Relaxed structures: Ni2CuIn5

Hydrostatic pressure was applied to Ni2CuIn5. The atoms and the lattice relaxed at each pressure.

Ni2CuIn5 (Imm2), unstable to distortion according to a learned potential, relaxed in r2SCAN:
{"group": "Imm2", "cell": {"a": 3.061, "b": 4.233, "c": 24.338}, "sites": [["Cu", "2a", 0, 0, 0.0705], ["In", "2a", 0, 0, 0.6161], ["In", "2a", 0, 0, 0.8967], ["In", "2b", 0, 0.5, 0.2301], ["In", "2b", 0, 0.5, 0.8047], ["In", "2b", 0, 0.5, 0.9955], ["Ni", "2a", 0, 0, 0.4002], ["Ni", "2b", 0, 0.5, 0.4862]]}

Ni2CuIn5 (Imm2), unstable to distortion according to a learned potential, relaxed in PBEsol:
{"group": "Imm2", "cell": {"a": 3.061, "b": 4.199, "c": 24.05}, "sites": [["Cu", "2a", 0, 0, 0.071], ["In", "2a", 0, 0, 0.6163], ["In", "2a", 0, 0, 0.8954], ["In", "2b", 0, 0.5, 0.2298], ["In", "2b", 0, 0.5, 0.8043], ["In", "2b", 0, 0.5, 0.9963], ["Ni", "2a", 0, 0, 0.4016], ["Ni", "2b", 0, 0.5, 0.4855]]}

Ni2CuIn5 (Imm2), unstable to distortion according to a learned potential, relaxed in r2SCAN+rVV10:
{"group": "Imm2", "cell": {"a": 3.049, "b": 4.218, "c": 24.045}, "sites": [["Cu", "2a", 0, 0, 0.0715], ["In", "2a", 0, 0, 0.6165], ["In", "2a", 0, 0, 0.896], ["In", "2b", 0, 0.5, 0.2299], ["In", "2b", 0, 0.5, 0.8039], ["In", "2b", 0, 0.5, 0.9958], ["Ni", "2a", 0, 0, 0.4001], ["Ni", "2b", 0, 0.5, 0.4862]]}

Ni2CuIn5 (Imm2), unstable to distortion according to a learned potential, relaxed in HSE06:
{"group": "Imm2", "cell": {"a": 3.13, "b": 4.212, "c": 24.108}, "sites": [["Cu", "2b", 0, 0.5, 0.0721], ["In", "2a", 0, 0, 0.2308], ["In", "2a", 0, 0, 0.8044], ["In", "2a", 0, 0, 0.9942], ["In", "2b", 0, 0.5, 0.6162], ["In", "2b", 0, 0.5, 0.8971], ["Ni", "2a", 0, 0, 0.4863], ["Ni", "2b", 0, 0.5, 0.3989]]}

Ni2CuIn5 (Imm2), at 4 GPa, relaxed in r2SCAN:
{"group": "Imm2", "cell": {"a": 3.025, "b": 4.209, "c": 23.4}, "sites": [["Cu", "2a", 0, 0, 0.0746], ["In", "2a", 0, 0, 0.6172], ["In", "2a", 0, 0, 0.8948], ["In", "2b", 0, 0.5, 0.2298], ["In", "2b", 0, 0.5, 0.8011], ["In", "2b", 0, 0.5, 0.9963], ["Ni", "2a", 0, 0, 0.3988], ["Ni", "2b", 0, 0.5, 0.4874]]}

Ni2CuIn5 (Imm2), at 4 GPa, relaxed in PBEsol:
{"group": "Imm2", "cell": {"a": 3.019, "b": 4.179, "c": 23.188}, "sites": [["Cu", "2a", 0, 0, 0.0748], ["In", "2a", 0, 0, 0.6174], ["In", "2a", 0, 0, 0.8935], ["In", "2b", 0, 0.5, 0.2299], ["In", "2b", 0, 0.5, 0.8009], ["In", "2b", 0, 0.5, 0.997], ["Ni", "2a", 0, 0, 0.3999], ["Ni", "2b", 0, 0.5, 0.4866]]}

Ni2CuIn5 (Imm2), at 4 GPa, relaxed in HSE06:
{"group": "Imm2", "cell": {"a": 3.117, "b": 4.194, "c": 22.788}, "sites": [["Cu", "2a", 0, 0, 0.0787], ["In", "2a", 0, 0, 0.615], ["In", "2a", 0, 0, 0.8958], ["In", "2b", 0, 0.5, 0.2288], ["In", "2b", 0, 0.5, 0.7994], ["In", "2b", 0, 0.5, 0.995], ["Ni", "2a", 0, 0, 0.3968], ["Ni", "2b", 0, 0.5, 0.4905]]}

Ni2CuIn5 (Imm2), at 8 GPa, relaxed in r2SCAN (doubtful: the k-mesh, or the interpolation on it, may be too coarse):
{"group": "Imm2", "cell": {"a": 2.997, "b": 4.184, "c": 22.763}, "sites": [["Cu", "2a", 0, 0, 0.0776], ["In", "2a", 0, 0, 0.6174], ["In", "2a", 0, 0, 0.8936], ["In", "2b", 0, 0.5, 0.2297], ["In", "2b", 0, 0.5, 0.7987], ["In", "2b", 0, 0.5, 0.9966], ["Ni", "2a", 0, 0, 0.3977], ["Ni", "2b", 0, 0.5, 0.4886]]}

Ni2CuIn5 (Imm2), at 8 GPa, relaxed in PBEsol:
{"group": "Imm2", "cell": {"a": 2.99, "b": 4.158, "c": 22.56}, "sites": [["Cu", "2b", 0, 0.5, 0.0778], ["In", "2a", 0, 0, 0.23], ["In", "2a", 0, 0, 0.7985], ["In", "2a", 0, 0, 0.9972], ["In", "2b", 0, 0.5, 0.6178], ["In", "2b", 0, 0.5, 0.8922], ["Ni", "2a", 0, 0, 0.4877], ["Ni", "2b", 0, 0.5, 0.3987]]}

Ni2CuIn5 (Imm2), at 8 GPa, relaxed in HSE06:
{"group": "Imm2", "cell": {"a": 3.102, "b": 4.166, "c": 22.017}, "sites": [["Cu", "2b", 0, 0.5, 0.0835], ["In", "2a", 0, 0, 0.2278], ["In", "2a", 0, 0, 0.7959], ["In", "2a", 0, 0, 0.9949], ["In", "2b", 0, 0.5, 0.6145], ["In", "2b", 0, 0.5, 0.8949], ["Ni", "2a", 0, 0, 0.4934], ["Ni", "2b", 0, 0.5, 0.3951]]}

Ni2CuIn5 (Imm2), at 12 GPa, relaxed in r2SCAN (doubtful: the k-mesh, or the interpolation on it, may be too coarse):
{"group": "Imm2", "cell": {"a": 2.986, "b": 4.164, "c": 22.125}, "sites": [["Cu", "2b", 0, 0.5, 0.0811], ["In", "2a", 0, 0, 0.2293], ["In", "2a", 0, 0, 0.7963], ["In", "2a", 0, 0, 0.9964], ["In", "2b", 0, 0.5, 0.6168], ["In", "2b", 0, 0.5, 0.8929], ["Ni", "2a", 0, 0, 0.4908], ["Ni", "2b", 0, 0.5, 0.3965]]}

Ni2CuIn5 (Imm2), at 12 GPa, relaxed in PBEsol:
{"group": "Imm2", "cell": {"a": 3.016, "b": 4.121, "c": 21.71}, "sites": [["Cu", "2b", 0, 0.5, 0.0824], ["In", "2a", 0, 0, 0.2296], ["In", "2a", 0, 0, 0.7952], ["In", "2a", 0, 0, 0.9967], ["In", "2b", 0, 0.5, 0.617], ["In", "2b", 0, 0.5, 0.8915], ["Ni", "2a", 0, 0, 0.4907], ["Ni", "2b", 0, 0.5, 0.3969]]}

Ni2CuIn5 (Imm2), at 12 GPa, relaxed in HSE06:
{"group": "Imm2", "cell": {"a": 3.066, "b": 4.143, "c": 21.622}, "sites": [["Cu", "2b", 0, 0.5, 0.0863], ["In", "2a", 0, 0, 0.2274], ["In", "2a", 0, 0, 0.7942], ["In", "2a", 0, 0, 0.9946], ["In", "2b", 0, 0.5, 0.614], ["In", "2b", 0, 0.5, 0.8944], ["Ni", "2a", 0, 0, 0.4952], ["Ni", "2b", 0, 0.5, 0.3938]]}

Ni2CuIn5 (Imm2), at 16 GPa, relaxed in r2SCAN:
{"group": "Imm2", "cell": {"a": 3.006, "b": 4.12, "c": 21.508}, "sites": [["Cu", "2b", 0, 0.5, 0.0847], ["In", "2a", 0, 0, 0.2288], ["In", "2a", 0, 0, 0.7939], ["In", "2a", 0, 0, 0.9959], ["In", "2b", 0, 0.5, 0.616], ["In", "2b", 0, 0.5, 0.8923], ["Ni", "2a", 0, 0, 0.4931], ["Ni", "2b", 0, 0.5, 0.3953]]}

Ni2CuIn5 (Imm2), at 16 GPa, relaxed in PBEsol:
{"group": "Imm2", "cell": {"a": 3.013, "b": 4.089, "c": 21.252}, "sites": [["Cu", "2a", 0, 0, 0.0852], ["In", "2a", 0, 0, 0.6166], ["In", "2a", 0, 0, 0.891], ["In", "2b", 0, 0.5, 0.2293], ["In", "2b", 0, 0.5, 0.7932], ["In", "2b", 0, 0.5, 0.9964], ["Ni", "2a", 0, 0, 0.3958], ["Ni", "2b", 0, 0.5, 0.4925]]}

Ni2CuIn5 (Imm2), at 16 GPa, relaxed in r2SCAN+rVV10:
{"group": "Imm2", "cell": {"a": 3.005, "b": 4.105, "c": 21.35}, "sites": [["Cu", "2a", 0, 0, 0.0855], ["In", "2a", 0, 0, 0.6158], ["In", "2a", 0, 0, 0.892], ["In", "2b", 0, 0.5, 0.2287], ["In", "2b", 0, 0.5, 0.7934], ["In", "2b", 0, 0.5, 0.9959], ["Ni", "2a", 0, 0, 0.3952], ["Ni", "2b", 0, 0.5, 0.4935]]}
